Relaxed structures: CuBSSe

In CuBSSe, one S atom in 10 was replaced by Br, Sb or Te. All runs used one cell of 40 atoms, in which the atoms and the lattice relaxed.

CuBSSe (Cc), relaxed in vdW-DF3-opt1 (Quantum ESPRESSO):
{"group": "Cc", "cell": {"a": 7.239, "b": 7.237, "c": 5.831, "beta": 126.98}, "sites": [["B", "4a", 0.0233, 0.3855, 0.5006], ["Cu", "4a", 0.0001, 0.1373, 0.9993], ["S", "4a", 0.117, 0.4014, 0.2512], ["Se", "4a", 0.1645, 0.1472, 0.7494]]}

Br substituting for S in CuBSSe (Cc), 1 in 10, spin-polarized, relaxed in r2SCAN (our DFT code):
40
Lattice="7.2633 3.6401 -4.7668 3.6002 -7.3007 -4.7348 -0.1558 -0.003 -9.3948" pbc="T T T"
B 9.083 -0.84 -16.554
Se 5.607 -6.204 -15.371
Se 9.195 -2.564 -15.378
Cu 7.165 -2.637 -14.173
B 7.249 0.83 -14.143
Se 7.445 -4.723 -13.014
S 7.057 -0.723 -12.993
Se 7.439 2.556 -13.014
S 3.448 -4.381 -12.904
Cu 5.313 2.718 -11.941
Cu 5.378 -4.835 -11.773
Cu 8.936 -1.125 -11.842
B 5.486 -0.836 -11.84
Se 5.681 -2.591 -10.711
S 5.329 0.783 -10.75
S 8.963 -2.985 -10.612
S 1.567 -2.933 -10.602
Cu 7.306 1.266 -9.703
Cu 3.585 -2.819 -9.635
B 3.826 0.959 -9.607
B 7.362 -2.786 -9.486
B 3.622 -6.395 -9.344
Se 7.558 -1.009 -8.405
Br 3.596 -0.672 -8.373
S 7.096 -4.34 -8.325
Se 3.789 -4.689 -8.222
S 7.104 2.968 -8.218
B 5.561 -4.47 -7.11
B 5.559 2.785 -7.079
Cu 5.695 -1.057 -7.002
B 1.034 -1.13 -6.358
Se 2.219 -2.721 -5.975
S 5.392 -2.949 -5.898
Se 5.676 1.049 -5.922
S 1.515 0.589 -5.75
Cu 3.536 1.025 -4.776
Cu 3.678 -6.269 -4.731
B 3.831 -2.834 -4.686
Se 3.911 -1.077 -3.587
Cu 1.815 -1.004 -2.376

Br substituting for S in CuBSSe (Cc), 1 in 10, spin-polarized, relaxed in PBEsol (our DFT code):
40
Lattice="7.1901 3.5976 -4.7449 3.5672 -7.2323 -4.721 -0.1533 -0.01 -9.3557" pbc="T T T"
B 8.999 -0.84 -16.488
Se 5.544 -6.165 -15.31
Se 9.101 -2.561 -15.324
Cu 7.099 -2.62 -14.114
B 7.181 0.805 -14.087
Se 7.367 -4.683 -12.962
Se 7.363 2.524 -12.956
S 6.99 -0.735 -12.938
S 3.426 -4.351 -12.85
Cu 5.26 2.67 -11.886
Cu 8.845 -1.139 -11.797
B 5.428 -0.838 -11.79
Cu 5.332 -4.8 -11.723
Se 5.619 -2.588 -10.671
S 5.284 0.764 -10.698
S 8.886 -2.968 -10.565
S 1.557 -2.905 -10.558
Cu 7.248 1.229 -9.664
Cu 3.548 -2.77 -9.583
B 3.786 0.933 -9.558
B 7.291 -2.766 -9.45
B 3.587 -6.34 -9.314
Se 7.482 -0.987 -8.382
S 7.031 -4.306 -8.289
Br 3.541 -0.677 -8.314
Se 3.743 -4.64 -8.194
S 7.041 2.919 -8.193
B 5.505 -4.43 -7.083
Cu 5.626 -1.05 -6.993
B 5.508 2.747 -7.049
B 1.021 -1.128 -6.331
Se 2.218 -2.708 -5.976
S 5.349 -2.919 -5.876
Se 5.611 1.023 -5.896
S 1.509 0.584 -5.727
Cu 3.499 1.025 -4.756
Cu 3.644 -6.206 -4.714
B 3.803 -2.811 -4.669
Se 3.863 -1.057 -3.577
Cu 1.796 -0.997 -2.371

Br substituting for S in CuBSSe (Cc), 1 in 10, spin-polarized, relaxed in HSE06 (our DFT code):
40
Lattice="7.3203 3.6778 -4.7243 3.6222 -7.3537 -4.6848 -0.1591 0.0044 -9.3086" pbc="T T T"
B 9.143 -0.831 -16.397
Se 5.67 -6.213 -15.228
Se 9.279 -2.55 -15.23
Cu 7.217 -2.653 -14.04
B 7.299 0.853 -14.016
Se 7.516 -4.761 -12.888
S 7.089 -0.695 -12.876
Se 7.514 2.573 -12.899
S 3.448 -4.379 -12.776
Cu 5.36 2.763 -11.844
Cu 5.414 -4.874 -11.665
Cu 8.996 -1.117 -11.721
B 5.527 -0.826 -11.73
S 5.362 0.791 -10.658
Se 5.739 -2.574 -10.613
S 1.555 -2.967 -10.498
S 9.006 -3.015 -10.504
Cu 7.364 1.27 -9.602
Cu 3.616 -2.832 -9.539
B 3.859 0.979 -9.52
B 7.41 -2.793 -9.397
B 3.635 -6.441 -9.247
Se 7.631 -1.026 -8.323
Br 3.603 -0.637 -8.308
S 7.126 -4.341 -8.247
Se 3.83 -4.735 -8.137
S 7.137 3.023 -8.138
B 5.596 -4.495 -7.042
B 5.594 2.814 -7.012
Cu 5.719 -1.05 -6.948
B 1.062 -1.144 -6.309
Se 2.248 -2.721 -5.928
Se 5.738 1.083 -5.869
S 5.408 -2.979 -5.838
S 1.504 0.567 -5.685
Cu 3.712 -6.317 -4.676
Cu 3.569 1.027 -4.727
B 3.851 -2.845 -4.638
Se 3.958 -1.097 -3.547
Cu 1.828 -1.002 -2.346

Sb substituting for S in CuBSSe (Cc), 1 in 10, spin-polarized, relaxed in r2SCAN (our DFT code):
40
Lattice="7.2326 3.704 -4.773 3.5453 -7.3014 -4.704 -0.181 0.0366 -9.416" pbc="T T T"
B 9 -0.767 -16.551
Se 5.491 -6.133 -15.374
Se 9.108 -2.495 -15.369
Cu 7.033 -2.523 -14.195
B 7.222 0.947 -14.158
Se 7.334 -4.606 -13.011
S 7.005 -0.611 -13
Se 7.361 2.673 -13.012
S 3.34 -4.335 -12.926
Cu 5.247 2.777 -11.915
Cu 5.266 -4.688 -11.77
B 9.046 -4.417 -11.824
Cu 8.902 -0.937 -11.796
B 5.433 -0.73 -11.837
Se 5.63 -2.507 -10.721
S 5.255 0.867 -10.727
S 1.534 -2.902 -10.62
S 8.875 -2.882 -10.619
Cu 3.539 -2.822 -9.622
B 3.703 1.021 -9.573
B 7.287 -2.755 -9.475
B 3.574 -6.455 -9.37
Cu 7.08 1.047 -9.428
S 7.023 -4.302 -8.3
Se 7.468 -1.039 -8.296
S 7.063 2.993 -8.271
Se 3.722 -4.72 -8.242
Sb 3.542 -0.77 -8.246
B 5.464 -4.461 -7.106
Cu 5.605 -1.022 -6.868
B 1.756 -0.842 -6.915
Se 5.657 1.15 -5.909
S 5.265 -2.968 -5.848
Se 1.935 -2.593 -5.795
S 1.572 0.719 -5.819
Cu 3.609 -6.291 -4.72
B 3.694 -2.811 -4.684
Cu 3.549 1.043 -4.739
Se 3.875 -1.05 -3.563
Cu 1.784 -0.989 -2.364

Sb substituting for S in CuBSSe (Cc), 1 in 10, spin-polarized, relaxed in PBEsol (our DFT code) (doubtful):
40
Lattice="7.1687 3.6716 -4.7558 3.5079 -7.2282 -4.6891 -0.1785 0.0341 -9.3823" pbc="T T T"
B 8.924 -0.746 -16.486
Se 5.43 -6.085 -15.324
Se 9.015 -2.473 -15.317
Cu 6.962 -2.482 -14.155
B 7.165 0.941 -14.106
Se 7.25 -4.549 -12.969
S 6.948 -0.605 -12.951
Se 7.299 2.658 -12.975
S 3.314 -4.299 -12.879
Cu 5.207 2.752 -11.88
B 8.957 -4.375 -11.781
Cu 8.818 -0.93 -11.751
B 5.383 -0.718 -11.796
Cu 5.21 -4.643 -11.721
Se 5.575 -2.485 -10.688
S 5.213 0.869 -10.691
S 1.526 -2.862 -10.582
S 8.798 -2.847 -10.58
Cu 3.511 -2.793 -9.596
B 3.673 1.016 -9.543
B 7.221 -2.726 -9.44
Cu 7.015 1.038 -9.397
B 3.534 -6.399 -9.337
S 6.957 -4.262 -8.27
Se 7.39 -1.017 -8.265
Se 3.674 -4.667 -8.217
Sb 3.525 -0.761 -8.21
S 7.002 2.953 -8.242
B 5.408 -4.415 -7.084
B 1.748 -0.837 -6.888
Cu 5.564 -1.026 -6.831
Se 5.594 1.129 -5.886
S 5.218 -2.942 -5.82
Se 1.912 -2.575 -5.776
S 1.563 0.716 -5.798
Cu 3.569 -6.219 -4.71
B 3.661 -2.786 -4.665
Cu 3.512 1.042 -4.721
Se 3.83 -1.03 -3.553
Cu 1.762 -0.981 -2.364

Te substituting for S in CuBSSe (Cc), 1 in 10, relaxed in r2SCAN (our DFT code):
40
Lattice="7.2334 3.7046 -4.7463 3.5256 -7.2959 -4.7031 -0.2073 0.0231 -9.4136" pbc="T T T"
B 8.955 -0.778 -16.527
Se 5.444 -6.144 -15.361
Se 9.082 -2.499 -15.338
Cu 7.01 -2.537 -14.162
B 7.19 0.935 -14.136
Se 7.308 -4.619 -12.98
S 6.977 -0.625 -12.973
Se 7.321 2.661 -12.973
S 3.301 -4.344 -12.928
Cu 5.214 2.763 -11.869
Cu 5.225 -4.68 -11.768
B 9.033 -4.425 -11.789
Cu 8.875 -0.941 -11.775
B 5.405 -0.756 -11.817
Se 5.59 -2.516 -10.684
S 5.231 0.842 -10.69
S 1.488 -2.92 -10.633
S 8.85 -2.88 -10.6
Cu 3.474 -2.833 -9.614
B 3.678 1.026 -9.561
B 7.264 -2.756 -9.453
B 3.549 -6.45 -9.373
Cu 7.073 1.047 -9.411
S 7.008 -4.305 -8.278
Se 7.452 -1.041 -8.278
Se 3.706 -4.718 -8.233
Te 3.514 -0.776 -8.239
S 7.062 2.99 -8.249
B 5.449 -4.448 -7.089
Cu 5.582 -0.99 -6.878
B 1.708 -0.857 -6.923
Se 5.666 1.156 -5.867
S 5.267 -2.949 -5.842
Se 1.933 -2.594 -5.805
S 1.575 0.717 -5.823
Cu 3.581 -6.287 -4.718
B 3.702 -2.806 -4.683
Cu 3.543 1.039 -4.727
Se 3.873 -1.051 -3.55
Cu 1.778 -0.986 -2.363

Te substituting for S in CuBSSe (Cc), 1 in 10, relaxed in PBEsol (our DFT code):
40
Lattice="7.1674 3.6717 -4.7338 3.4903 -7.2244 -4.6903 -0.2023 0.0221 -9.3846" pbc="T T T"
B 8.879 -0.766 -16.48
Se 5.387 -6.093 -15.318
Se 8.993 -2.478 -15.296
Cu 6.944 -2.502 -14.126
B 7.131 0.929 -14.094
Se 7.231 -4.562 -12.943
S 3.28 -4.309 -12.888
S 6.92 -0.62 -12.934
Se 7.252 2.647 -12.937
B 8.948 -4.379 -11.756
B 5.356 -0.742 -11.783
Cu 5.167 2.736 -11.836
Cu 5.176 -4.633 -11.729
Cu 8.791 -0.932 -11.738
Se 5.537 -2.494 -10.657
S 5.191 0.843 -10.658
S 1.479 -2.885 -10.603
S 8.776 -2.845 -10.568
Cu 3.446 -2.809 -9.595
B 3.647 1.022 -9.533
B 7.199 -2.73 -9.426
Cu 7.009 1.038 -9.383
B 3.515 -6.393 -9.345
S 6.944 -4.268 -8.255
Se 7.38 -1.023 -8.256
Se 3.66 -4.669 -8.21
Te 3.49 -0.77 -8.214
S 7.004 2.954 -8.226
B 5.394 -4.404 -7.072
B 1.693 -0.846 -6.901
Cu 5.54 -0.984 -6.846
S 5.22 -2.921 -5.824
Se 1.91 -2.576 -5.79
S 1.568 0.718 -5.805
Se 5.606 1.143 -5.849
Cu 3.546 -6.222 -4.708
B 3.667 -2.78 -4.67
Cu 3.509 1.032 -4.715
Se 3.828 -1.033 -3.542
Cu 1.761 -0.977 -2.357

Te substituting for S in CuBSSe (Cc), 1 in 10, relaxed in vdW-DF3-opt1 (Quantum ESPRESSO):
40
Lattice="7.2022 3.6917 -4.7391 3.5053 -7.261 -4.6962 -0.2068 0.0228 -9.4001" pbc="T T T"
B 8.918 -0.767 -16.505
Se 5.41 -6.122 -15.342
Se 9.033 -2.488 -15.318
Cu 6.973 -2.51 -14.147
B 7.163 0.935 -14.114
Se 7.263 -4.583 -12.962
S 6.949 -0.618 -12.952
Se 7.285 2.662 -12.956
S 3.289 -4.327 -12.907
Cu 5.188 2.754 -11.857
B 8.988 -4.398 -11.772
Cu 8.83 -0.935 -11.754
B 5.379 -0.741 -11.801
Cu 5.197 -4.659 -11.745
Se 5.563 -2.504 -10.675
S 5.211 0.85 -10.677
S 1.481 -2.901 -10.62
S 8.814 -2.861 -10.581
Cu 3.462 -2.831 -9.615
B 3.663 1.029 -9.55
B 3.527 -6.426 -9.357
B 7.231 -2.743 -9.44
Cu 7.037 1.046 -9.396
S 6.972 -4.285 -8.267
Se 7.417 -1.027 -8.269
Se 3.675 -4.694 -8.22
Te 3.508 -0.774 -8.224
S 7.034 2.973 -8.236
B 5.418 -4.425 -7.081
B 1.696 -0.848 -6.908
Cu 5.578 -0.993 -6.846
Se 5.634 1.151 -5.856
S 5.241 -2.94 -5.829
Se 1.917 -2.588 -5.796
S 1.569 0.719 -5.811
Cu 3.562 -6.252 -4.715
B 3.684 -2.796 -4.674
Cu 3.523 1.04 -4.722
Se 3.848 -1.038 -3.548
Cu 1.769 -0.983 -2.361

Te substituting for S in CuBSSe (Cc), 1 in 10, relaxed in HSE06 (our DFT code):
40
Lattice="7.2871 3.7361 -4.6957 3.5495 -7.3514 -4.6511 -0.2154 0.027 -9.3204" pbc="T T T"
B 9.008 -0.78 -16.355
Se 5.5 -6.163 -15.204
Se 9.161 -2.492 -15.177
Cu 7.058 -2.568 -14.011
B 7.234 0.949 -13.995
Se 7.377 -4.672 -12.842
S 3.297 -4.353 -12.795
S 7.004 -0.607 -12.846
Se 7.389 2.665 -12.838
Cu 5.248 2.799 -11.753
B 9.092 -4.456 -11.662
B 5.438 -0.758 -11.699
Cu 5.258 -4.706 -11.644
Cu 8.936 -0.935 -11.649
Se 5.646 -2.508 -10.576
S 5.25 0.835 -10.587
S 1.473 -2.957 -10.525
S 8.894 -2.917 -10.485
Cu 3.499 -2.856 -9.517
B 3.702 1.036 -9.465
B 7.311 -2.77 -9.356
B 3.567 -6.492 -9.275
Cu 7.123 1.052 -9.307
S 7.037 -4.315 -8.195
Se 7.52 -1.064 -8.189
Te 3.519 -0.765 -8.16
S 7.094 3.041 -8.162
Se 3.748 -4.766 -8.143
B 5.485 -4.478 -7.015
B 1.717 -0.869 -6.853
Cu 5.611 -0.984 -6.811
S 5.284 -2.983 -5.783
S 1.565 0.702 -5.763
Se 5.724 1.188 -5.807
Se 1.962 -2.595 -5.738
Cu 3.614 -6.346 -4.664
Cu 3.571 1.038 -4.678
B 3.724 -2.823 -4.633
Se 3.921 -1.077 -3.51
Cu 1.794 -0.984 -2.334
